Relaxed structures: WSi2C3

In WSi2C3, every W atom was replaced by Nb or Mo. Each began in the structure of WSi2C3, and the atoms and the lattice relaxed within its symmetry.

WSi2C3 (P3m1), relaxed in optB88-vdW (VASP):
{"group": "P3m1", "cell": {"a": 3.109, "c": 8.155}, "sites": [["C", "1a", 0, 0, 0.9784], ["C", "1b", "1/3", "2/3", 0.6683], ["C", "1c", "2/3", "1/3", 0.3597], ["Si", "1b", "1/3", "2/3", 0.9068], ["Si", "1c", "2/3", "1/3", 0.5956], ["W", "1a", 0, 0, 0.2412]]}

WSi2C3 (P3m1), relaxed in vdW-DF (SIESTA):
{"group": "P3m1", "cell": {"a": 3.142, "c": 8.225}, "sites": [["C", "1a", 0, 0, 0.9797], ["C", "1b", "1/3", "2/3", 0.6682], ["C", "1c", "2/3", "1/3", 0.3583], ["Si", "1b", "1/3", "2/3", 0.9071], ["Si", "1c", "2/3", "1/3", 0.595], ["W", "1a", 0, 0, 0.2417]]}

NbSi2C3 (P3m1), relaxed in optB88-vdW (VASP):
{"group": "P3m1", "cell": {"a": 3.173, "c": 8.159}, "sites": [["C", "1a", 0, 0, 0.9749], ["C", "1b", "1/3", "2/3", 0.6679], ["C", "1c", "2/3", "1/3", 0.3613], ["Nb", "1a", 0, 0, 0.2443], ["Si", "1b", "1/3", "2/3", 0.9061], ["Si", "1c", "2/3", "1/3", 0.5956]]}

NbSi2C3 (P3m1), relaxed in vdW-DF (SIESTA):
{"group": "P3m1", "cell": {"a": 3.205, "c": 8.222}, "sites": [["C", "1a", 0, 0, 0.9769], ["C", "1b", "1/3", "2/3", 0.6677], ["C", "1c", "2/3", "1/3", 0.3594], ["Nb", "1a", 0, 0, 0.245], ["Si", "1b", "1/3", "2/3", 0.9065], ["Si", "1c", "2/3", "1/3", 0.5946]]}

MoSi2C3 (P3m1), relaxed in optB88-vdW (VASP):
{"group": "P3m1", "cell": {"a": 3.111, "c": 8.112}, "sites": [["C", "1a", 0, 0, 0.9792], ["C", "1b", "1/3", "2/3", 0.6681], ["C", "1c", "2/3", "1/3", 0.3577], ["Mo", "1a", 0, 0, 0.2425], ["Si", "1b", "1/3", "2/3", 0.9078], ["Si", "1c", "2/3", "1/3", 0.5947]]}

MoSi2C3 (P3m1), relaxed in vdW-DF (SIESTA):
{"group": "P3m1", "cell": {"a": 3.148, "c": 8.2}, "sites": [["C", "1a", 0, 0, 0.9798], ["C", "1b", "1/3", "2/3", 0.6681], ["C", "1c", "2/3", "1/3", 0.3573], ["Mo", "1a", 0, 0, 0.2428], ["Si", "1b", "1/3", "2/3", 0.9076], ["Si", "1c", "2/3", "1/3", 0.5943]]}
